Relaxed structures: In2AlF6

The amount of O in In2AlF6 was varied, by putting it in place of one F atom (2-fold site) in cells of 36, 18 and 9 atoms. In each cell the atoms and the lattice relaxed.

In2AlF6 (C2/m), relaxed in MS1 (VASP):
{"group": "C2/m", "cell": {"a": 7.912, "b": 7.271, "c": 4.807, "beta": 113.05}, "sites": [["Al", "2a", 0, 0, 0], ["F", "4i", 0.1435, 0, 0.7878], ["F", "8j", 0.15, 0.1703, 0.2545], ["In", "4i", 0.1278, 0.5, 0.3399]]}

In2AlF6 (C2/m), relaxed in HSE06 (our DFT code):
{"group": "C2/m", "cell": {"a": 7.922, "b": 7.33, "c": 4.794, "beta": 113.29}, "sites": [["Al", "2a", 0, 0, 0], ["F", "4i", 0.1451, 0, 0.792], ["F", "8j", 0.1485, 0.1681, 0.2564], ["In", "4i", 0.1309, 0.5, 0.3426]]}

O substituting for F (2-fold site) in In2AlF6 (C2/m), 4.17% O, relaxed in r2SCAN (our DFT code) (doubtful: the cells may differ in a second way, such as a distortion that only some of them made, so their differences needn't come from the stated change):
36
Lattice="7.7269 0.0999 -0.0416 -1.805 7.3617 4.4824 -1.9891 -7.56 4.7181" pbc="T T T"
F 5.955 0.352 0.528
F 0.205 -1.268 1.212
F 0.556 1.173 1.222
F 4.601 2.509 1.476
In 4.418 0.212 1.914
In 1.898 0.55 2.902
In 5.648 3.828 3.111
F 1.209 5.001 3.085
In 5.51 -4.05 3.165
F 5.675 -1.058 3.188
F 1.165 -3.243 3.414
F 5.866 1.271 3.375
F 1.425 2.542 3.527
F 3.494 4.056 3.547
F 3.401 -4.291 3.849
F 1.364 -5.824 4.157
O 0.575 -0.242 4.222
Al -1.165 -0.119 4.419
Al 1.959 4.061 4.465
Al 1.88 -4.17 4.751
F 3.239 0.149 4.87
F 2.39 5.712 5.182
F 0.422 4.074 5.352
F 2.476 -2.608 5.564
F -1.469 -1.384 5.639
F 0.356 -4.031 5.685
F 2.673 3.07 5.753
F -1.263 0.976 5.857
In -1.796 -3.751 6.032
In -1.676 3.854 5.998
In 1.829 -0.656 6.083
In -0.432 -0.308 7.509
F 3.245 -1.289 7.857
F 3.591 1.131 7.874
F -2.18 -0.46 8.568
Al 3.852 -0.117 9.124

O substituting for F (2-fold site) in In2AlF6 (C2/m), 4.17% O, relaxed in PBEsol (our DFT code) (doubtful: the cells may differ in a second way, such as a distortion that only some of them made, so their differences needn't come from the stated change):
36
Lattice="7.7622 0.0913 -0.0436 -1.8228 7.3974 4.5179 -1.9907 -7.578 4.732" pbc="T T T"
F 5.988 0.355 0.535
F 0.175 -1.315 1.175
F 0.571 1.142 1.265
F 4.633 2.522 1.518
In 4.444 0.248 1.922
In 1.934 0.56 2.953
In 5.656 3.898 3.126
F 1.166 4.991 3.065
In 5.562 -4.035 3.197
F 5.693 -1.06 3.186
F 1.181 -3.333 3.41
F 5.89 1.283 3.424
F 1.469 2.555 3.574
F 3.495 4.163 3.576
F 3.457 -4.29 3.904
F 1.46 -5.911 4.219
O 0.578 -0.265 4.23
Al -1.17 -0.12 4.444
Al 1.95 4.121 4.479
Al 1.908 -4.215 4.773
F 3.199 0.176 4.913
F 2.278 5.859 5.104
F 0.401 4.087 5.353
F 2.473 -2.626 5.583
F -1.485 -1.401 5.644
F 0.366 -4.104 5.689
F 2.705 3.222 5.81
F -1.236 0.971 5.901
In -1.688 3.838 6.022
In -1.794 -3.806 6.063
In 1.781 -0.686 6.089
In -0.432 -0.343 7.575
F 3.251 -1.25 7.866
F 3.639 1.18 7.958
F -2.195 -0.453 8.616
Al 3.868 -0.109 9.175

O substituting for F (2-fold site) in In2AlF6 (C2/m), 4.17% O, relaxed in HSE06 (our DFT code) (doubtful: the cells may differ in a second way, such as a distortion that only some of them made, so their differences needn't come from the stated change):
36
Lattice="7.7993 0.1131 -0.0102 -1.7925 7.4874 4.5013 -1.9996 -7.7008 4.7475" pbc="T T T"
F 6.024 0.335 0.593
F 0.177 -1.364 1.113
F 0.584 1.082 1.282
F 4.652 2.579 1.523
In 4.487 0.23 1.974
In 1.962 0.633 2.967
In 5.694 3.918 3.149
F 1.234 5.084 3.09
In 5.564 -4.128 3.22
F 5.762 -1.039 3.225
F 1.182 -3.424 3.433
F 5.96 1.285 3.447
F 1.535 2.618 3.594
F 3.541 4.228 3.621
F 3.462 -4.34 3.943
F 1.482 -5.98 4.213
O 0.619 -0.227 4.225
Al -1.124 -0.133 4.425
Al 1.989 4.194 4.503
Al 1.913 -4.292 4.801
F 3.232 0.146 4.959
F 2.332 5.882 5.203
F 0.428 4.139 5.342
F 2.429 -2.678 5.594
F -1.385 -1.447 5.604
F 0.367 -4.201 5.701
F 2.718 3.266 5.83
F -1.254 0.916 5.89
In -1.661 3.911 6.025
In -1.777 -3.775 6.052
In 1.813 -0.725 6.099
In -0.412 -0.323 7.562
F 3.298 -1.232 7.875
F 3.676 1.202 8.046
F -2.178 -0.454 8.576
Al 3.922 -0.132 9.202

O substituting for F (2-fold site) in In2AlF6 (C2/m), 8.33% O, relaxed in r2SCAN (our DFT code):
18
Lattice="-2.2025 -3.6065 -4.7793 -2.2025 3.6065 -4.7793 7.5531 0 0.4792" pbc="T T T"
Al -4.221 0 -9.429
F 1.5 0 -8.536
In -0.213 0 -7.333
In -2.801 0 -6.496
F 1.155 -1.222 -6.044
F 1.155 1.222 -6.044
F -2.434 -2.326 -5.863
F -2.434 2.326 -5.863
Al 1.51 0 -4.709
O 3.299 0 -4.675
F -0.304 0 -4.449
F 1.596 -1.306 -3.356
F 1.596 1.306 -3.356
F 5.9 -2.394 -2.872
F 5.9 2.394 -2.872
In 3.215 0 -2.277
In 6.053 0 -2.142
F 1.882 0 -0.418

O substituting for F (2-fold site) in In2AlF6 (C2/m), 8.33% O, relaxed in PBEsol (our DFT code):
18
Lattice="-2.1897 -3.6215 -4.7907 -2.1897 3.6215 -4.7907 7.5211 0 0.4748" pbc="T T T"
Al -4.196 0 -9.457
F 1.481 0 -8.588
In -0.203 0 -7.338
In -2.794 0 -6.513
F 1.176 -1.229 -6.061
F 1.176 1.229 -6.061
F -2.42 -2.337 -5.89
F -2.42 2.337 -5.89
Al 1.507 0 -4.716
O 3.307 0 -4.655
F -0.317 0 -4.483
F 1.583 -1.308 -3.357
F 1.583 1.308 -3.357
F 5.87 -2.403 -2.884
F 5.87 2.403 -2.884
In 3.202 0 -2.29
In 6.03 0 -2.152
F 1.892 0 -0.412

O substituting for F (2-fold site) in In2AlF6 (C2/m), 8.33% O, relaxed in HSE06 (our DFT code):
18
Lattice="-2.264 -3.6797 -4.8263 -2.264 3.6797 -4.8263 7.6152 0 0.5525" pbc="T T T"
Al -4.355 0 -9.542
F 1.431 0 -8.518
In -0.251 0 -7.279
In -2.908 0 -6.63
F 1.106 -1.22 -6.033
F 1.106 1.22 -6.033
F -2.552 -2.398 -5.914
F -2.552 2.398 -5.914
Al 1.493 0 -4.703
O 3.284 0 -4.712
F -0.312 0 -4.413
F 1.615 -1.305 -3.355
F 1.615 1.305 -3.355
F 5.93 -2.471 -2.862
F 5.93 2.471 -2.862
In 3.216 0 -2.329
In 6.067 0 -2.063
F 1.849 0 -0.486

O substituting for F (2-fold site) in In2AlF6 (C2/m), 16.7% O, relaxed in r2SCAN (our DFT code):
9
Lattice="-0.9245 0 5.9292 3.1691 -3.4228 0.4099 3.1691 3.4228 0.4099" pbc="T T T"
F 4.551 0 0.61
F 3.04 -2.171 1.726
F 3.04 2.171 1.726
In 2.786 0 2.026
In 2.346 0 4.691
F 2.417 -2.176 5.027
F 2.417 2.176 5.027
Al -0.826 0 5.939
O 0.959 0 6.154

O substituting for F (2-fold site) in In2AlF6 (C2/m), 16.7% O, relaxed in PBEsol (our DFT code):
9
Lattice="-1.0946 0 5.8744 3.2006 -3.4235 0.3201 3.2006 3.4235 0.3201" pbc="T T T"
F 4.592 0 0.529
F 3.154 -2.168 1.649
F 3.154 2.168 1.649
In 2.792 0 1.936
In 2.226 0 4.564
F 2.201 -2.183 4.864
F 2.201 2.183 4.864
Al -0.995 0 5.876
O 0.809 0 6.002

O substituting for F (2-fold site) in In2AlF6 (C2/m), 16.7% O, relaxed in MS1 (VASP):
9
Lattice="-0.977 0 5.9264 3.2045 -3.4421 0.3871 3.2045 3.4421 0.3871" pbc="T T T"
F 4.602 0 0.588
F 3.091 -2.183 1.709
F 3.091 2.183 1.709
In 2.835 0 2.007
In 2.327 0 4.661
F 2.378 -2.189 4.996
F 2.378 2.189 4.996
Al -0.871 0 5.936
O 0.921 0 6.128
